Relaxed structures: K2TiCl6

In K2TiCl6, one K atom in 8 was replaced by Sr or Ba. All runs used one cell of 36 atoms, in which the atoms and the lattice relaxed.

K2TiCl6 (Fm-3m), relaxed in r2SCAN+D3(BJ):
{"group": "Fm-3m", "cell": {"a": 9.699}, "sites": [["Cl", "24e", 0, 0, 0.2413], ["K", "8c", 0.25, 0.25, 0.25], ["Ti", "4a", 0, 0, 0]]}

Sr substituting for K in K2TiCl6 (Fm-3m), 1 in 8, spin-polarized, relaxed in r2SCAN:
{"group": "P-43m", "cell": {"a": 9.77}, "sites": [["Cl", "12i", 0.0122, 0.2542, 0.7458], ["Cl", "12i", 0.2577, 0.2577, 0.5054], ["K", "1a", 0, 0, 0], ["K", "3c", 0, 0.5, 0.5], ["K", "3d", 0, 0, 0.5], ["Sr", "1b", 0.5, 0.5, 0.5], ["Ti", "4e", 0.2519, 0.2519, 0.7481]]}

Sr substituting for K in K2TiCl6 (Fm-3m), 1 in 8, spin-polarized, relaxed in PBEsol:
{"group": "P-43m", "cell": {"a": 9.668}, "sites": [["Cl", "12i", 0.0115, 0.2545, 0.7455], ["Cl", "12i", 0.2585, 0.2585, 0.504], ["K", "1a", 0, 0, 0], ["K", "3c", 0, 0.5, 0.5], ["K", "3d", 0, 0, 0.5], ["Sr", "1b", 0.5, 0.5, 0.5], ["Ti", "4e", 0.2525, 0.2525, 0.7475]]}

Sr substituting for K in K2TiCl6 (Fm-3m), 1 in 8, spin-polarized, relaxed in r2SCAN+D3(BJ):
{"group": "P-43m", "cell": {"a": 9.659}, "sites": [["Cl", "12i", 0.0091, 0.2534, 0.7466], ["Cl", "12i", 0.2568, 0.2568, 0.5041], ["K", "1a", 0, 0, 0], ["K", "3c", 0, 0.5, 0.5], ["K", "3d", 0, 0, 0.5], ["Sr", "1b", 0.5, 0.5, 0.5], ["Ti", "4e", 0.2509, 0.2509, 0.7491]]}

Ba substituting for K in K2TiCl6 (Fm-3m), 1 in 8, spin-polarized, relaxed in r2SCAN:
{"group": "P-43m", "cell": {"a": 9.798}, "sites": [["Ba", "1b", 0.5, 0.5, 0.5], ["Cl", "12i", 0.0112, 0.2525, 0.7475], ["Cl", "12i", 0.2548, 0.2548, 0.5075], ["K", "1a", 0, 0, 0], ["K", "3c", 0, 0.5, 0.5], ["K", "3d", 0, 0, 0.5], ["Ti", "4e", 0.2498, 0.2498, 0.7502]]}

Ba substituting for K in K2TiCl6 (Fm-3m), 1 in 8, spin-polarized, relaxed in PBEsol:
{"group": "P-43m", "cell": {"a": 9.694}, "sites": [["Ba", "1b", 0.5, 0.5, 0.5], ["Cl", "12i", 0.0106, 0.2531, 0.7469], ["Cl", "12i", 0.2557, 0.2557, 0.5058], ["K", "1a", 0, 0, 0], ["K", "3c", 0, 0.5, 0.5], ["K", "3d", 0, 0, 0.5], ["Ti", "4e", 0.2507, 0.2507, 0.7493]]}

Ba substituting for K in K2TiCl6 (Fm-3m), 1 in 8, spin-polarized, relaxed in r2SCAN+D3(BJ):
{"group": "P-43m", "cell": {"a": 9.686}, "sites": [["Ba", "1b", 0.5, 0.5, 0.5], ["Cl", "12i", 0.0081, 0.2518, 0.7482], ["Cl", "12i", 0.2538, 0.2538, 0.506], ["K", "1a", 0, 0, 0], ["K", "3c", 0, 0.5, 0.5], ["K", "3d", 0, 0, 0.5], ["Ti", "4e", 0.2489, 0.2489, 0.7511]]}
